Tetragonal RuGe2 from first principles

This crystal was modelled from RuSn2 (I4/mcm) by replacing Sn by Ge.

How was it computed?
Structure relaxed by r2SCAN in our DFT code. Relaxed separately: the hybrid HSE06 (our DFT code), PBEsol (our DFT code) and the machine-learned potential PET-MAD-S 1.6.

Computing times, on virtual CPUs of a shared Intel Xeon server
Method | k-points | One run
r2SCAN (our DFT code) | 8×8×8 | 62 s on 1 CPU
r2SCAN (VASP) | 8×8×8 | not given
PBEsol (our DFT code) | 8×8×8 | 24 s on 1 CPU
r2SCAN-L (VASP) | 8×8×8 | not given
r2SCAN+SOC (our DFT code) | 8×8×8 | 2.1 min on 1 CPU
HSE06 (our DFT code) | 7×7×7 | 64 s on 4 CPUs
PET-MAD-S 1.6 | n/a | under 1 s on 1 CPU
One run is the wall time to compute the 6-atom cell from scratch, at fixed geometry with those k-points, plus any analysis of its bands, orbitals and charges, which differs between methods.

A machine-learned potential finds that this structure, once disturbed, distorts and gains at least 9 meV per atom. HSE06 tends to make a metal's bands too wide and its moments too large, so a GGA is often nearer to measurement. The density of states is a broadened average over interpolated bands, and can be 20% or more from the value at the Fermi level itself.

What does the calculation predict?
Formation energy (eV/atom): r2SCAN gives −0.085, HSE06 gives −0.205, PBEsol gives −0.200, PET-MAD-S 1.6 gives −0.095
Volume per atom (Å³): r2SCAN gives 15.51, HSE06 gives 15.27, PBEsol gives 15.30, PET-MAD-S 1.6 gives 15.45
Bulk modulus (GPa): r2SCAN gives 168, HSE06 gives 180, PBEsol gives 172, PET-MAD-S 1.6 gives 133
Density of states within 0.4 eV of E_F (states/eV per atom): r2SCAN gives 0.49, HSE06 gives 0.38, PBEsol gives 0.53
Shear modulus (GPa): r2SCAN gives 79, HSE06 gives 86, PBEsol gives 82, PET-MAD-S 1.6 gives 63
Debye temperature from elasticity (K): r2SCAN gives 400, HSE06 gives 416, PBEsol gives 406, PET-MAD-S 1.6 gives 357

It has no band gap in r2SCAN. It has none in HSE06 either.

What is known of its stability?
At 0 K, PBEsol finds no imaginary vibration at the zone centre.

Where are the atoms?
The crystal is tetragonal (I4/mcm). Its primitive cell in extended XYZ format, in Å:
6
Lattice="-2.8987 2.8987 2.7694 2.8987 -2.8987 2.7694 2.8987 2.8987 -2.7694" pbc="T T T"
Ru 0 0 1.385
Ru 0 0 4.154
Ge 0.892 3.791 0
Ge 2.007 -0.892 2.769
Ge 2.007 0.892 0
Ge 0.892 2.007 2.769